Monoclinic Cs2S2O4ClF from first principles

This crystal was modelled from RbSO2F (P21/m) by replacing 50% of the F by Cl in an ordered pattern, then replacing Rb by Cs.

Structure relaxed by PBEsol in the program VASP. Also run on that structure: SCAN (VASP). Relaxed separately: the machine-learned potential SevenNet-0+D3(BJ).

Computing times, on virtual CPUs of a shared AMD EPYC server
Method | k-points | One run
PBEsol (VASP) | 5×4×3 | 5 min on 1 CPU
SCAN (VASP) | 5×4×3 | 17 min on 1 CPU
SevenNet-0+D3(BJ) | n/a | under 1 s on 1 CPU
One run is the wall time to compute the 10-atom cell from scratch, at fixed geometry with those k-points, plus any analysis of its bands, orbitals and charges, which differs between methods.

The formation energy's elemental references include the S8 molecule.

The crystal is monoclinic (Pm). Its primitive cell in POSCAR format:
Cs2S2O4ClF
1.0
5.1531 0 0.0066
0 6.1314 0
-2.3721 0 7.9601
O Cl F S Cs
4 1 1 2 2
Direct
0.652 0.5508 0.3081
0.3249 0.0505 0.6837
0.3249 0.4495 0.6837
0.652 0.9492 0.3081
0.8996 0.25 0.8705
0.2249 0.75 0.1755
0.5783 0.75 0.2043
0.3733 0.25 0.7863
0.8252 0.75 0.6822
0.1449 0.25 0.2975

At 0 K, SevenNet-0+D3(BJ) finds no imaginary vibration in a supercell of 80 atoms.

Band gap (eV): PBEsol gives 1.97, SCAN gives 2.25
Formation energy (eV/atom): PBEsol gives −1.719, SevenNet-0+D3(BJ) gives −1.773
Volume per atom (Å³): PBEsol gives 25.16, SevenNet-0+D3(BJ) gives 23.41
Bulk modulus (GPa): SevenNet-0+D3(BJ) gives 9

In PBEsol the gap is nearly direct; the valence edge is mainly Cl p and O p; the conduction edge is mainly S p and O p.